Relaxed structures: Pd4Se3S5

Biaxial strain was applied to Pd4Se3S5 in the (0001) plane. Positive strain is tensile. Indices refer to the conventional cell of the ordered crystal (R3). On the cubic axes of the simpler crystal in which S and Se aren't told apart, (0001) is of the type {111}. The atoms and the rest of the lattice relaxed, so that the only stress is the imposed one.

Pd4Se3S5 (R3), relaxed in PBE (CP2K):
{"group": "R3", "cell": {"a": 8.65, "c": 10.526}, "sites": [["Pd", "3a", 0, 0, 0.992], ["Pd", "9b", 0.159, 0.8248, 0.3357], ["S", "3a", 0, 0, 0.4041], ["S", "3a", 0, 0, 0.6005], ["S", "9b", 0.0255, 0.7625, 0.8679], ["Se", "9b", 0.0936, 0.4056, 0.7975]]}

Pd4Se3S5 (R3), -1.6% biaxial strain in the (0001) plane, relaxed in r2SCAN (VASP):
{"group": "R3", "cell": {"a": 8.438, "c": 10.606}, "sites": [["Pd", "3a", 0, 0, 0.5071], ["Pd", "9b", 0.0005, 0.5078, 0.4976], ["S", "3a", 0, 0, 0.0937], ["S", "3a", 0, 0, 0.9024], ["S", "9b", 0.0967, 0.6933, 0.2999], ["Se", "9b", 0.0219, 0.2611, 0.3681]]}

Pd4Se3S5 (R3), -1.6% biaxial strain in the (0001) plane, relaxed in PBEsol (GPAW):
{"group": "R3", "cell": {"a": 8.326, "c": 10.519}, "sites": [["Pd", "3a", 0, 0, 0.5085], ["Pd", "9b", 0.0008, 0.5096, 0.4972], ["S", "3a", 0, 0, 0.0967], ["S", "3a", 0, 0, 0.8993], ["S", "9b", 0.0952, 0.6902, 0.2989], ["Se", "9b", 0.0166, 0.2586, 0.369]]}

Pd4Se3S5 (R3), -1.6% biaxial strain in the (0001) plane, relaxed in PBE (CP2K):
{"group": "R3", "cell": {"a": 8.512, "c": 10.705}, "sites": [["Pd", "3a", 0, 0, 0.508], ["Pd", "9b", 0.0008, 0.5089, 0.4977], ["S", "3a", 0, 0, 0.0951], ["S", "3a", 0, 0, 0.9005], ["S", "9b", 0.0957, 0.691, 0.2991], ["Se", "9b", 0.0194, 0.26, 0.3687]]}

Pd4Se3S5 (R3), -0.8% biaxial strain in the (0001) plane, relaxed in r2SCAN (VASP):
{"group": "R3", "cell": {"a": 8.506, "c": 10.516}, "sites": [["Pd", "3a", 0, 0, 0.5071], ["Pd", "9b", 0.0006, 0.5076, 0.4976], ["S", "3a", 0, 0, 0.0943], ["S", "3a", 0, 0, 0.9018], ["S", "9b", 0.0967, 0.6939, 0.2998], ["Se", "9b", 0.0228, 0.2616, 0.3682]]}

Pd4Se3S5 (R3), -0.8% biaxial strain in the (0001) plane, relaxed in PBEsol (GPAW):
{"group": "R3", "cell": {"a": 8.394, "c": 10.422}, "sites": [["Pd", "3a", 0, 0, 0.5085], ["Pd", "9b", 0.0009, 0.5094, 0.4972], ["S", "3a", 0, 0, 0.0972], ["S", "3a", 0, 0, 0.8989], ["S", "9b", 0.0954, 0.6908, 0.2986], ["Se", "9b", 0.0176, 0.2592, 0.3693]]}

Pd4Se3S5 (R3), -0.8% biaxial strain in the (0001) plane, relaxed in PBE (CP2K):
{"group": "R3", "cell": {"a": 8.581, "c": 10.614}, "sites": [["Pd", "3a", 0, 0, 0.5081], ["Pd", "9b", 0.0008, 0.5087, 0.4976], ["S", "3a", 0, 0, 0.0955], ["S", "3a", 0, 0, 0.9], ["S", "9b", 0.0958, 0.6916, 0.2989], ["Se", "9b", 0.0203, 0.2605, 0.3689]]}

Pd4Se3S5 (R3), +0.8% biaxial strain in the (0001) plane, relaxed in r2SCAN (VASP):
{"group": "R3", "cell": {"a": 8.644, "c": 10.343}, "sites": [["Pd", "3a", 0, 0, 0.9929], ["Pd", "9b", 0.1602, 0.8262, 0.3358], ["S", "3a", 0, 0, 0.4047], ["S", "3a", 0, 0, 0.5994], ["S", "9b", 0.0285, 0.7635, 0.8673], ["Se", "9b", 0.0953, 0.4041, 0.7979]]}

Pd4Se3S5 (R3), +0.8% biaxial strain in the (0001) plane, relaxed in PBEsol (GPAW):
{"group": "R3", "cell": {"a": 8.529, "c": 10.235}, "sites": [["Pd", "3a", 0, 0, 0.9914], ["Pd", "9b", 0.1586, 0.8245, 0.336], ["S", "3a", 0, 0, 0.4019], ["S", "3a", 0, 0, 0.6024], ["S", "9b", 0.0255, 0.7623, 0.8687], ["Se", "9b", 0.0927, 0.4063, 0.7967]]}

Pd4Se3S5 (R3), +0.8% biaxial strain in the (0001) plane, relaxed in PBE (CP2K):
{"group": "R3", "cell": {"a": 8.72, "c": 10.439}, "sites": [["Pd", "3a", 0, 0, 0.992], ["Pd", "9b", 0.1592, 0.825, 0.3358], ["S", "3a", 0, 0, 0.4036], ["S", "3a", 0, 0, 0.601], ["S", "9b", 0.0262, 0.7626, 0.8682], ["Se", "9b", 0.094, 0.405, 0.7972]]}

Pd4Se3S5 (R3), +1.6% biaxial strain in the (0001) plane, relaxed in r2SCAN (VASP):
{"group": "R3", "cell": {"a": 8.712, "c": 10.259}, "sites": [["Pd", "3a", 0, 0, 0.4929], ["Pd", "9b", 0.1604, 0.8264, 0.8358], ["S", "3a", 0, 0, 0.1], ["S", "3a", 0, 0, 0.9042], ["S", "9b", 0.0291, 0.7636, 0.3675], ["Se", "9b", 0.0957, 0.4036, 0.2976]]}

Pd4Se3S5 (R3), +1.6% biaxial strain in the (0001) plane, relaxed in PBEsol (GPAW):
{"group": "R3", "cell": {"a": 8.597, "c": 10.144}, "sites": [["Pd", "3a", 0, 0, 0.4914], ["Pd", "9b", 0.1588, 0.8246, 0.836], ["S", "3a", 0, 0, 0.1031], ["S", "3a", 0, 0, 0.9013], ["S", "9b", 0.0261, 0.7624, 0.3691], ["Se", "9b", 0.0931, 0.4057, 0.2963]]}

Pd4Se3S5 (R3), +1.6% biaxial strain in the (0001) plane, relaxed in PBE (CP2K):
{"group": "R3", "cell": {"a": 8.789, "c": 10.354}, "sites": [["Pd", "3a", 0, 0, 0.9921], ["Pd", "9b", 0.1594, 0.8251, 0.3358], ["S", "3a", 0, 0, 0.4032], ["S", "3a", 0, 0, 0.6016], ["S", "9b", 0.0268, 0.7627, 0.8684], ["Se", "9b", 0.0944, 0.4045, 0.7969]]}

Pd4Se3S5 (R3), +1.6% biaxial strain in the (0001) plane, other dimensions held, relaxed in r2SCAN (VASP):
{"group": "R3", "cell": {"a": 8.712, "c": 10.429}, "sites": [["Pd", "3a", 0, 0, 0.4935], ["Pd", "9b", 0.1606, 0.8265, 0.8357], ["S", "3a", 0, 0, 0.0987], ["S", "3a", 0, 0, 0.9054], ["S", "9b", 0.029, 0.7638, 0.3669], ["Se", "9b", 0.0958, 0.4036, 0.2982]]}

Pd4Se3S5 (R3), +1.6% biaxial strain in the (0001) plane, other dimensions held, relaxed in PBEsol (GPAW):
{"group": "R3", "cell": {"a": 8.597, "c": 10.327}, "sites": [["Pd", "3a", 0, 0, 0.4919], ["Pd", "9b", 0.159, 0.8248, 0.8359], ["S", "3a", 0, 0, 0.1016], ["S", "3a", 0, 0, 0.9027], ["S", "9b", 0.0258, 0.7625, 0.3683], ["Se", "9b", 0.0933, 0.4057, 0.297]]}

Pd4Se3S5 (R3), +1.6% biaxial strain in the (0001) plane, other dimensions held, relaxed in PBE (CP2K):
{"group": "R3", "cell": {"a": 8.789, "c": 10.525}, "sites": [["Pd", "3a", 0, 0, 0.9925], ["Pd", "9b", 0.1597, 0.8253, 0.3357], ["S", "3a", 0, 0, 0.4044], ["S", "3a", 0, 0, 0.6002], ["S", "9b", 0.0267, 0.7629, 0.8678], ["Se", "9b", 0.0946, 0.4045, 0.7975]]}
